CaAgBi (Pnma)

This crystal was built from CaAgSb (Pnma) by replacing Sb by Bi.

How was it computed?
r2SCAN: meta-GGA DFT (our DFT code), gave the structure
PBEsol: plane-wave DFT (our DFT code), relaxed for itself
SevenNet-l3i5: machine-learned potential, relaxed for itself
PBEsol0: hybrid DFT (our DFT code), relaxed for itself

Computing times, on virtual CPUs of a shared AMD EPYC server
Method | k-points | One run
r2SCAN (our DFT code) | 3×5×3 | 54 s on 1 CPU
r2SCAN (VASP) | 3×5×3 | not given
PBEsol (our DFT code) | 3×5×3 | 35 s on 1 CPU
r2SCAN+D3(BJ)-ATM (our DFT code) | 3×5×3 | 40 s on 1 CPU
TM (VASP) | 3×5×3 | not given
PBEsol0 (our DFT code) | 2×4×2 | 79 s on 2 CPUs
HSE06 (our DFT code) | 2×4×2 | 64 s on 2 CPUs
SevenNet-l3i5 | n/a | under 1 s on 1 CPU
One run is the wall time to compute the 12-atom cell from scratch, at fixed geometry with those k-points, plus any analysis of its bands, orbitals and charges, which differs between methods. Semilocal runs correct the energies, forces and stresses of PBEsol0 (our DFT code) and HSE06 (our DFT code) for a coarse k-mesh, and a single run's time leaves them out.

PBEsol0 is a global hybrid on PBEsol.

Where are the atoms?
The crystal is orthorhombic (Pnma). Its primitive cell in extended XYZ format, in Å:
12
Lattice="7.8739 0 0 0 4.659 0 0 0 8.7052" pbc="T T T"
Ca 4.16 1.165 6.05
Ca 3.714 3.494 2.655
Ca 7.651 3.494 1.697
Ca 0.223 1.165 7.008
Ag 4.925 1.165 0.519
Ag 2.949 3.494 8.186
Ag 6.886 3.494 4.872
Ag 0.988 1.165 3.833
Bi 5.897 1.165 3.323
Bi 1.977 3.494 5.383
Bi 5.914 3.494 7.675
Bi 1.96 1.165 1.03

What does the calculation predict?
Property | r2SCAN | PBEsol | SevenNet-l3i5 | PBEsol0
Formation energy (eV/atom) | −0.638 | −0.576 | −0.545 | n/a
Volume per atom (Å³) | 26.61 | 25.62 | 27.29 | 25.72

It has no band gap in r2SCAN. It has none in HSE06 either.

What has been measured?
A sample of this composition has been made, with a cell that fits P63mc (Świątek, 2025).

What is known of its stability?
At 0 K, SevenNet-l3i5 finds no imaginary vibration in a supercell of 24 atoms.